TeOsO4 (Cmmm)

This crystal was modelled from WOsO4 (Cmmm; itself made from OsO2 by substitution) by replacing W by Te.

We optimised the atoms and lattice with plane-wave PBE in VASP, keeping the symmetry. We then ran WC (GPAW) and all-electron PBEsol (FLEUR) on the result. For comparison we relaxed it with the machine-learned potential MACE-MPA-0.

Computing times, on virtual CPUs of a shared server
Method | k-points | One run
PBE (VASP) | 7×7×13 | not given
WC (GPAW) | 7×7×13 | 5.4 min on 4 CPUs
PBEsol (FLEUR) | 7×7×13 | not given
MACE-MPA-0 | n/a | under 1 s on 1 CPU
One run is the wall time to compute the 6-atom cell from scratch, at fixed geometry with those k-points, plus any analysis of its bands, orbitals and charges, which differs between methods.

The cell's proportions changed by 26% as it relaxed. A machine-learned potential finds that this structure, once disturbed, distorts and gains at least 15 meV per atom. The density of states is a broadened average over interpolated bands, and can be 20% or more from the value at the Fermi level itself. PBE often misses the gap of magnetic compounds like this one. Bulk TeOsO4 was computed with parallel spins. At its relaxed geometry under PBE, the lower of two antiparallel starts ends about 45 meV per magnetic atom lower, so the moment, gap and stability given are not the ground state's.

{"space_group": "Cmmm (No. 65)", "abc_angstrom": [6.727, 6.747, 3.366], "angles": [90, 90, 90], "sites": [["O", "4i", 0, 0.3237, 0], ["O", "4h", 0.2069, 0, 0.5], ["Te", "2a", 0, 0, 0], ["Os", "2c", 0, 0.5, 0.5]]}

Formation energy (eV/atom): PBE gives −0.770
Spin moment per atom (μB): PBE gives 0.18, WC gives 0.06, PBEsol gives 0.00
Volume per atom (Å³): PBE gives 12.73, MACE-MPA-0 gives 13.01
Density of states at E_F (states/eV per atom): PBE gives 0.40, WC gives 0.57, PBEsol gives 0.56

It has no band gap in PBE, and the states at the Fermi level are mainly Os d and O p. In Quantum ESPRESSO, PBE converged to another spin state.

At 0 K, MACE-MPA-0 finds it unstable, with imaginary vibration at the zone centre (down to 103i cm⁻¹).